Relaxed structures: TiGe2

Films of TiGe2 with (010) faces were cut to different thicknesses. Each has the bulk's composition, and bare surfaces. The in-plane lattice was held at the bulk's, and all atoms relaxed.

The (010) surface of TiGe2 (Fddd), 6.5 Å film, relaxed in PBE (GPAW):
9
Lattice="5.0899 0 0 -2.5215 4.3944 0 0 0 18.734" pbc="T T F"
Ge 0 0 6.615
Ti 2.545 0 7.507
Ge -1.261 2.197 7.757
Ge 1.284 2.197 8.427
Ti 0 0 9.367
Ge 2.545 0 10.307
Ge -1.261 2.197 10.977
Ti 1.284 2.197 11.227
Ge 0 0 12.119

The (010) surface of TiGe2 (Fddd), 8.7 Å film, relaxed in PBE (GPAW):
12
Lattice="5.0899 0 0 -2.5215 4.3944 0 0 0 20.8973" pbc="T T F"
Ge 0 0 6.653
Ti 2.545 0 7.362
Ge -1.261 2.197 7.726
Ge 1.284 2.197 8.471
Ti 0 0 9.521
Ge 2.545 0 10.106
Ge -1.261 2.197 10.791
Ti 1.284 2.197 11.377
Ge 0 0 12.426
Ge 2.545 0 13.172
Ti -1.261 2.197 13.535
Ge 1.284 2.197 14.244

The (010) surface of TiGe2 (Fddd), 13.0 Å film, relaxed in PBE (GPAW):
18
Lattice="5.0899 0 0 -2.5215 4.3944 0 0 0 25.224" pbc="T T F"
Ge 0 0 6.59
Ti 2.545 0 7.345
Ge -1.261 2.197 7.73
Ge 1.284 2.197 8.484
Ti 0 0 9.417
Ge 2.545 0 10.086
Ge -1.261 2.197 10.794
Ti 1.284 2.197 11.454
Ge 0 0 12.225
Ge 2.545 0 12.999
Ti -1.261 2.197 13.77
Ge 1.284 2.197 14.43
Ge 0 0 15.138
Ti 2.545 0 15.807
Ge -1.261 2.197 16.74
Ge 1.284 2.197 17.494
Ti 0 0 17.879
Ge 2.545 0 18.634
